Crystal record: CaLaAuNi (Amm2)

This crystal was built from CaLaIrNi (Amm2) by replacing Ir by Au.

Method
We optimised the atoms and lattice with plane-wave r2SCAN in our DFT code, keeping the symmetry. We then ran the hybrid HSE06 (our DFT code) on the result. For comparison we relaxed it with PBEsol (VASP) and the machine-learned potential PET-OMat-S.

Computing times, on virtual CPUs of a shared Intel Xeon server
Method | k-points | One run
r2SCAN (our DFT code) | 10×11×11 | 1.8 min on 2 CPUs
r2SCAN (VASP) | 10×11×11 | not given
PBEsol (VASP) | 10×11×11 | not given
r2SCAN+rVV10 (our DFT code) | 10×11×11 | 3.7 min on 2 CPUs
HSE06 (our DFT code) | 10×10×10 | 99 s on 8 CPUs
PET-OMat-S | n/a | under 1 s on 1 CPU
PBEsol+DMFT (w2dynamics) | 10×8×10 | not given
One run is the wall time to compute the 4-atom cell from scratch, at fixed geometry with those k-points, plus any analysis of its bands, orbitals and charges, which differs between methods. DMFT's k-points and times are for primitive cells, which can have fewer atoms, and one run covers its bands and all the iterations of its loop.

The properties listed below are for a state with no moment on Ni. The Fermi velocity is from interpolated bands, which at times puts it 10 to 20% too low. HSE06 tends to make a metal's bands too wide and its moments too large, so a GGA is often nearer to measurement. The density of states is a broadened average over interpolated bands, and can be 20% or more from the value at the Fermi level itself.

Properties
Property | r2SCAN | HSE06 | PBEsol | PET-OMat-S
Formation energy (eV/atom) | −0.494 | n/a | −0.466 | −0.518
Volume per atom (Å³) | 24.56 | n/a | 23.66 | 24.88
Bulk modulus (GPa) | n/a | n/a | n/a | 48
Density of states at E_F (states/eV per atom) | 0.69 | 0.57 | 0.71 | n/a
Mean Fermi velocity (10⁵ m/s) | 3.9 | 4.5 | 3.9 | n/a

It has no band gap in r2SCAN. It has none in HSE06 either. Dynamical mean-field theory (PBEsol+DMFT in w2dynamics; U = 8.5 eV and J = 0.93 eV on Ni d; no 4f states) describes the paramagnet at 600 K. Such results depend on U and J. The paramagnet is a Fermi liquid. It has a mass enhancement of 1.1 and no large unscreened d moment.

Stability
At 0 K, PET-OMat-S finds no imaginary vibration in a supercell of 32 atoms.

Structure
The crystal is orthorhombic, Amm2 (No. 38), with a = 4.707 Å, b = 4.058 Å, c = 10.285 Å. Its sites are Ca 2a (0, 0, 0.0004); Ni 2b (1/2, 0, 0.5806); La 2b (1/2, 0, 0.2811); Au 2a (0, 0, 0.7088).